Relaxed structures: BaCa2MgSi2O8

In BaCa2MgSi2O8, a fraction x of the Si atoms was replaced by Sn. Every composition used one cell of 14 atoms with 2 of these sites, and the atoms and the lattice relaxed.

BaCa2MgSi2O8 (P-3), relaxed in HSE06 (VASP):
{"group": "P-3", "cell": {"a": 5.437, "c": 6.812}, "sites": [["Ba", "1a", 0, 0, 0], ["Ca", "2d", "1/3", "2/3", 0.3388], ["Mg", "1b", 0, 0, 0.5], ["O", "2d", "1/3", "2/3", 0.0073], ["O", "6g", 0.1167, 0.3546, 0.6757], ["Si", "2d", "1/3", "2/3", 0.7723]]}

BaCa2MgSi2O8 (P-3), relaxed in PBEsol (VASP):
{"group": "P-3", "cell": {"a": 5.413, "c": 6.782}, "sites": [["Ba", "1a", 0, 0, 0], ["Ca", "2d", "1/3", "2/3", 0.3421], ["Mg", "1b", 0, 0, 0.5], ["O", "2d", "1/3", "2/3", 0.0124], ["O", "6g", 0.1138, 0.3524, 0.6759], ["Si", "2d", "1/3", "2/3", 0.7746]]}

BaCa2MgSi2O8 (P-3), relaxed in optPBE-vdW (VASP):
{"group": "P-3", "cell": {"a": 5.475, "c": 6.868}, "sites": [["Ba", "1a", 0, 0, 0], ["Ca", "2d", "1/3", "2/3", 0.3396], ["Mg", "1b", 0, 0, 0.5], ["O", "2d", "1/3", "2/3", 0.0087], ["O", "6g", 0.1145, 0.3537, 0.6754], ["Si", "2d", "1/3", "2/3", 0.7728]]}

BaCa2MgSnSiO8 (P3), relaxed in PBEsol (VASP):
{"group": "P3", "cell": {"a": 5.544, "c": 7.018}, "sites": [["Ba", "1a", 0, 0, 0.0115], ["Ca", "1b", "1/3", "2/3", 0.3635], ["Ca", "1c", "2/3", "1/3", 0.6435], ["Mg", "1a", 0, 0, 0.4879], ["O", "1b", "1/3", "2/3", 0.0621], ["O", "1c", "2/3", "1/3", 0.9876], ["O", "3d", 0.0723, 0.3255, 0.6603], ["O", "3d", 0.3564, 0.2398, 0.3161], ["Si", "1c", "2/3", "1/3", 0.2212], ["Sn", "1b", "1/3", "2/3", 0.7936]]}

BaCa2MgSnSiO8 (P3), relaxed in optPBE-vdW (VASP):
{"group": "P3", "cell": {"a": 5.615, "c": 7.115}, "sites": [["Ba", "1a", 0, 0, 0.0118], ["Ca", "1b", "1/3", "2/3", 0.3608], ["Ca", "1c", "2/3", "1/3", 0.6447], ["Mg", "1a", 0, 0, 0.4884], ["O", "1b", "1/3", "2/3", 0.059], ["O", "1c", "2/3", "1/3", 0.9915], ["O", "3d", 0.0719, 0.3257, 0.6596], ["O", "3d", 0.3583, 0.2415, 0.3169], ["Si", "1c", "2/3", "1/3", 0.2229], ["Sn", "1b", "1/3", "2/3", 0.7914]]}

BaCa2MgSn2O8 (P-3), unstable to distortion according to a learned potential, relaxed in PBEsol (VASP):
{"group": "P-3", "cell": {"a": 5.685, "c": 7.213}, "sites": [["Ba", "1a", 0, 0, 0], ["Ca", "2d", "1/3", "2/3", 0.3625], ["Mg", "1b", 0, 0, 0.5], ["O", "2d", "1/3", "2/3", 0.0563], ["O", "6g", 0.0699, 0.3254, 0.6692], ["Sn", "2d", "1/3", "2/3", 0.7902]]}

BaCa2MgSn2O8 (P-3), unstable to distortion according to a learned potential, relaxed in r2SCAN (VASP):
{"group": "P-3", "cell": {"a": 5.704, "c": 7.237}, "sites": [["Ba", "1a", 0, 0, 0], ["Ca", "2d", "1/3", "2/3", 0.3639], ["Mg", "1b", 0, 0, 0.5], ["O", "2d", "1/3", "2/3", 0.0547], ["O", "6g", 0.0736, 0.3271, 0.668], ["Sn", "2d", "1/3", "2/3", 0.7895]]}

BaCa2MgSn2O8 (P-3), unstable to distortion according to a learned potential, relaxed in optPBE-vdW (VASP):
{"group": "P-3", "cell": {"a": 5.765, "c": 7.315}, "sites": [["Ba", "1a", 0, 0, 0], ["Ca", "2d", "1/3", "2/3", 0.3604], ["Mg", "1b", 0, 0, 0.5], ["O", "2d", "1/3", "2/3", 0.0535], ["O", "6g", 0.0695, 0.3259, 0.6683], ["Sn", "2d", "1/3", "2/3", 0.7881]]}
